Relaxed structures: LaTiGe3

In LaTiGe3, one La atom in 6 was replaced by Y, Ce or Gd. All runs used one cell of 30 atoms, in which the atoms and the lattice relaxed.

LaTiGe3 (P63/mmc), relaxed in PBEsol:
{"group": "P6_3/mmc", "cell": {"a": 6.258, "c": 5.835}, "sites": [["Ge", "6h", 0.1969, 0.3938, 0.75], ["La", "2c", "1/3", "2/3", 0.25], ["Ti", "2a", 0, 0, 0]]}

LaTiGe3 (P63/mmc), relaxed in HSE06:
{"group": "P6_3/mmc", "cell": {"a": 6.286, "c": 5.899}, "sites": [["Ge", "6h", 0.1972, 0.3945, 0.75], ["La", "2c", "1/3", "2/3", 0.25], ["Ti", "2a", 0, 0, 0]]}

LaTiGe3 (P63/mmc), relaxed in HSEsol:
{"group": "P6_3/mmc", "cell": {"a": 6.234, "c": 5.837}, "sites": [["Ge", "6h", 0.1972, 0.3943, 0.25], ["La", "2d", "1/3", "2/3", 0.75], ["Ti", "2a", 0, 0, 0]]}

Y substituting for La in LaTiGe3 (P63/mmc), 1 in 6, relaxed in PBEsol:
{"group": "R32", "cell": {"a": 10.811, "c": 17.446}, "sites": [["Ge", "9d", 0, 0.8638, 0], ["Ge", "9e", 0, 0.4681, 0.5], ["Ge", "18f", 0, 0.8641, 0.6645], ["Ge", "18f", 0.0035, 0.4728, 0.1669], ["La", "6c", 0, 0, 0.1677], ["La", "9d", 0, 0.3335, 0], ["Ti", "18f", 0.0007, 0.6658, 0.4166], ["Y", "3b", 0, 0, 0.5]]}

Y substituting for La in LaTiGe3 (P63/mmc), 1 in 6, relaxed in r2SCAN:
{"group": "R32", "cell": {"a": 10.876, "c": 17.78}, "sites": [["Ge", "9d", 0, 0.4673, 0], ["Ge", "9e", 0, 0.8646, 0.5], ["Ge", "18f", 0, 0.8649, 0.8355], ["Ge", "18f", 0.0039, 0.4722, 0.6668], ["La", "6c", 0, 0, 0.3323], ["La", "9e", 0, 0.3334, 0.5], ["Ti", "18f", 0.0006, 0.6659, 0.9166], ["Y", "3a", 0, 0, 0]]}

Y substituting for La in LaTiGe3 (P63/mmc), 1 in 6, relaxed in HSE06:
{"group": "R32", "cell": {"a": 10.855, "c": 17.651}, "sites": [["Ge", "9d", 0, 0.8642, 0], ["Ge", "9e", 0, 0.4678, 0.5], ["Ge", "18f", 0, 0.8645, 0.3355], ["Ge", "18f", 0.0038, 0.4725, 0.1669], ["La", "6c", 0, 0, 0.1677], ["La", "9d", 0, 0.3334, 0], ["Ti", "18f", 0.0006, 0.6658, 0.4167], ["Y", "3b", 0, 0, 0.5]]}

Y substituting for La in LaTiGe3 (P63/mmc), 1 in 6, relaxed in HSEsol:
{"group": "R32", "cell": {"a": 10.767, "c": 17.465}, "sites": [["Ge", "9d", 0, 0.8641, 0], ["Ge", "9e", 0, 0.4678, 0.5], ["Ge", "18f", 0, 0.8644, 0.3355], ["Ge", "18f", 0.0038, 0.4726, 0.1669], ["La", "6c", 0, 0, 0.1677], ["La", "9d", 0, 0.3334, 0], ["Ti", "18f", 0.0006, 0.6658, 0.4167], ["Y", "3b", 0, 0, 0.5]]}

Gd substituting for La in LaTiGe3 (P63/mmc), 1 in 6, spin-polarized, relaxed in PBEsol:
{"group": "R32", "cell": {"a": 10.814, "c": 17.454}, "sites": [["Gd", "3b", 0, 0, 0.5], ["Ge", "9d", 0, 0.8637, 0], ["Ge", "9e", 0, 0.4683, 0.5], ["Ge", "18f", 0, 0.864, 0.6647], ["Ge", "18f", 0.0034, 0.4725, 0.1668], ["La", "6c", 0, 0, 0.1675], ["La", "9d", 0, 0.3335, 0], ["Ti", "18f", 0.0006, 0.6658, 0.4166]]}

Gd substituting for La in LaTiGe3 (P63/mmc), 1 in 6, spin-polarized, relaxed in r2SCAN:
{"group": "R32", "cell": {"a": 10.88, "c": 17.787}, "sites": [["Gd", "3a", 0, 0, 0], ["Ge", "9d", 0, 0.4675, 0], ["Ge", "9e", 0, 0.8645, 0.5], ["Ge", "18f", 0, 0.8648, 0.8352], ["Ge", "18f", 0.0034, 0.4718, 0.6668], ["La", "6c", 0, 0, 0.3325], ["La", "9e", 0, 0.3334, 0.5], ["Ti", "18f", 0.0005, 0.666, 0.9166]]}

Gd substituting for La in LaTiGe3 (P63/mmc), 1 in 6, spin-polarized, relaxed in HSE06:
{"group": "R32", "cell": {"a": 10.861, "c": 17.659}, "sites": [["Gd", "3a", 0, 0, 0], ["Ge", "9d", 0, 0.468, 0], ["Ge", "9e", 0, 0.8641, 0.5], ["Ge", "18f", 0, 0.8644, 0.8351], ["Ge", "18f", 0.0031, 0.4719, 0.6668], ["La", "6c", 0, 0, 0.3325], ["La", "9e", 0, 0.3334, 0.5], ["Ti", "18f", 0.0005, 0.666, 0.9167]]}

Gd substituting for La in LaTiGe3 (P63/mmc), 1 in 6, spin-polarized, relaxed in HSEsol:
{"group": "R32", "cell": {"a": 10.772, "c": 17.47}, "sites": [["Gd", "3b", 0, 0, 0.5], ["Ge", "9d", 0, 0.864, 0], ["Ge", "9e", 0, 0.4681, 0.5], ["Ge", "18f", 0, 0.8643, 0.3352], ["Ge", "18f", 0.0032, 0.4721, 0.1668], ["La", "6c", 0, 0, 0.1676], ["La", "9d", 0, 0.3335, 0], ["Ti", "18f", 0.0006, 0.6659, 0.4166]]}
